Relaxed structures: TaNbCN

The amount of Se in TaNbCN was varied, by putting it in place of one N atom in cells of 36 and 16 atoms. In each cell the atoms and the lattice relaxed.

Se substituting for N in TaNbCN (P3m1), 11.1% Se, relaxed in r2SCAN (VASP):
{"group": "R3m", "cell": {"a": 9.095, "c": 17.443}, "sites": [["C", "3a", 0, 0, 0.2806], ["C", "3a", 0, 0, 0.6124], ["C", "3a", 0, 0, 0.9415], ["C", "18c", 0.0017, 0.3314, 0.6118], ["N", "3a", 0, 0, 0.4447], ["N", "3a", 0, 0, 0.7764], ["N", "18c", 0.0012, 0.3374, 0.1104], ["Nb", "9b", 0.094, 0.547, 0.8675], ["Nb", "9b", 0.1102, 0.2204, 0.8605], ["Nb", "9b", 0.1106, 0.2211, 0.5287], ["Se", "3a", 0, 0, 0.1114], ["Ta", "9b", 0.0937, 0.5469, 0.6878], ["Ta", "9b", 0.1103, 0.2205, 0.6935], ["Ta", "9b", 0.1103, 0.2207, 0.3619]]}

Se substituting for N in TaNbCN (P3m1), 11.1% Se, relaxed in PBEsol (VASP):
{"group": "R3m", "cell": {"a": 9.029, "c": 17.35}, "sites": [["C", "3a", 0, 0, 0.2786], ["C", "3a", 0, 0, 0.6086], ["C", "3a", 0, 0, 0.9467], ["C", "18c", 0.0018, 0.3313, 0.2783], ["N", "3a", 0, 0, 0.1115], ["N", "3a", 0, 0, 0.4435], ["N", "18c", 0.0013, 0.337, 0.7773], ["Nb", "9b", 0.0942, 0.5471, 0.5338], ["Nb", "9b", 0.1105, 0.2209, 0.527], ["Nb", "9b", 0.1106, 0.2212, 0.1951], ["Se", "3a", 0, 0, 0.7784], ["Ta", "9b", 0.0946, 0.5473, 0.3549], ["Ta", "9b", 0.1105, 0.2211, 0.3605], ["Ta", "9b", 0.1105, 0.2211, 0.0286]]}

Se substituting for N in TaNbCN (P3m1), 25% Se, relaxed in r2SCAN (VASP):
{"group": "P3m1", "cell": {"a": 6.133, "c": 5.923}, "sites": [["C", "1c", "2/3", "1/3", 0.4984], ["C", "3d", 0.1634, 0.3269, 0.498], ["N", "3d", 0.1658, 0.3316, 0.0038], ["Nb", "1a", 0, 0, 0.7493], ["Nb", "3d", 0.0189, 0.5095, 0.7342], ["Se", "1c", "2/3", "1/3", 0.9981], ["Ta", "1a", 0, 0, 0.2497], ["Ta", "3d", 0.0188, 0.5094, 0.2655]]}

Se substituting for N in TaNbCN (P3m1), 25% Se, relaxed in PBEsol (VASP):
{"group": "P3m1", "cell": {"a": 6.088, "c": 5.89}, "sites": [["C", "1c", "2/3", "1/3", 0.4991], ["C", "3d", 0.163, 0.3261, 0.4987], ["N", "3d", 0.1662, 0.3324, 0.0027], ["Nb", "1a", 0, 0, 0.7502], ["Nb", "3d", 0.0191, 0.5095, 0.735], ["Se", "1c", "2/3", "1/3", 0.9975], ["Ta", "1a", 0, 0, 0.2491], ["Ta", "3d", 0.0183, 0.5092, 0.265]]}
